Relaxed structures: Si3GeSn2

Hydrostatic pressure was applied to Si3GeSn2. The atoms and the lattice relaxed at each pressure.

Si3GeSn2 (I-4m2), at 1 GPa, relaxed in PBEsol (VASP):
{"group": "I-4m2", "cell": {"a": 4.111, "c": 17.476}, "sites": [["Ge", "2c", 0, 0.5, 0.25], ["Si", "2b", 0, 0, 0.5], ["Si", "4e", 0, 0, 0.1747], ["Sn", "4f", 0, 0.5, 0.5871]]}

Si3GeSn2 (I-4m2), at 2 GPa, relaxed in PBEsol (VASP):
{"group": "I-4m2", "cell": {"a": 4.092, "c": 17.399}, "sites": [["Ge", "2c", 0, 0.5, 0.25], ["Si", "2b", 0, 0, 0.5], ["Si", "4e", 0, 0, 0.1748], ["Sn", "4f", 0, 0.5, 0.5872]]}

Si3GeSn2 (I-4m2), at 3 GPa, relaxed in PBEsol (VASP):
{"group": "I-4m2", "cell": {"a": 4.075, "c": 17.327}, "sites": [["Ge", "2c", 0, 0.5, 0.25], ["Si", "2b", 0, 0, 0.5], ["Si", "4e", 0, 0, 0.1748], ["Sn", "4f", 0, 0.5, 0.5872]]}
